Orthorhombic MgZnH2F2 from first principles

The starting structure is that of MgF2 (P4_2/mnm), with half of the F replaced by H and half of the Mg replaced by Zn in one ordered arrangement.

The geometry is from PBEsol (GPAW, 600 eV cutoff) under symmetry constraints. Single-point runs followed with r2SCAN+rVV10 (VASP) and PBE+D2 (Quantum ESPRESSO). Values from the machine-learned potential PET-MAD-S 1.6+D3(BJ) follow a separate relaxation.

Computing times, on virtual CPUs of a shared server
Method | k-points | One run
PBEsol (GPAW) | 6×6×9 | 68 s on 2 CPUs
PBE+D2 (Quantum ESPRESSO) | 6×6×9 | not given
r2SCAN+rVV10 (VASP) | 6×6×9 | not given
PET-MAD-S 1.6+D3(BJ) | n/a | under 1 s on 1 CPU
One run is the wall time to compute the 6-atom cell from scratch, at fixed geometry with those k-points, plus any analysis of its bands, orbitals and charges, which differs between methods.

A machine-learned potential finds that this structure, once disturbed, distorts and gains at least 35 meV per atom.

The crystal is orthorhombic (Cmmm). Its primitive cell in POSCAR format:
MgZnH2F2
1.0
3.1971 -3.4474 0
3.1971 3.4474 0
0 0 2.8429
H F Mg Zn
2 2 1 1
Direct
0.8154 0.8154 0.5
0.1846 0.1846 0.5
0.3076 0.6924 0
0.6924 0.3076 0
0.5 0.5 0.5
0 0 0

Mg has 4 F at 1.94 and 2 H at 2.02 Å; Zn has 2 F at 2.12 and 4 H at 1.85 Å.

Band gap (eV): PBEsol gives 0.85, r2SCAN+rVV10 gives 1.55, PBE+D2 gives 1.07
Formation energy (eV/atom): PBEsol gives −1.469, PET-MAD-S 1.6+D3(BJ) gives −1.670
Volume per atom (Å³): PBEsol gives 10.44, PET-MAD-S 1.6+D3(BJ) gives 10.37
Harmonic-mean electron mass (m_e): PBEsol gives 0.428
Harmonic-mean hole mass (m_e): PBEsol gives 0.72
Highest TO phonon at Γ (cm⁻¹): PBEsol gives 1471, PET-MAD-S 1.6+D3(BJ) gives 1476

In PBEsol the gap is direct; the conduction edge is mainly Zn s.

At 0 K, PBEsol finds it unstable, with imaginary vibration at the zone centre (down to 558i cm⁻¹).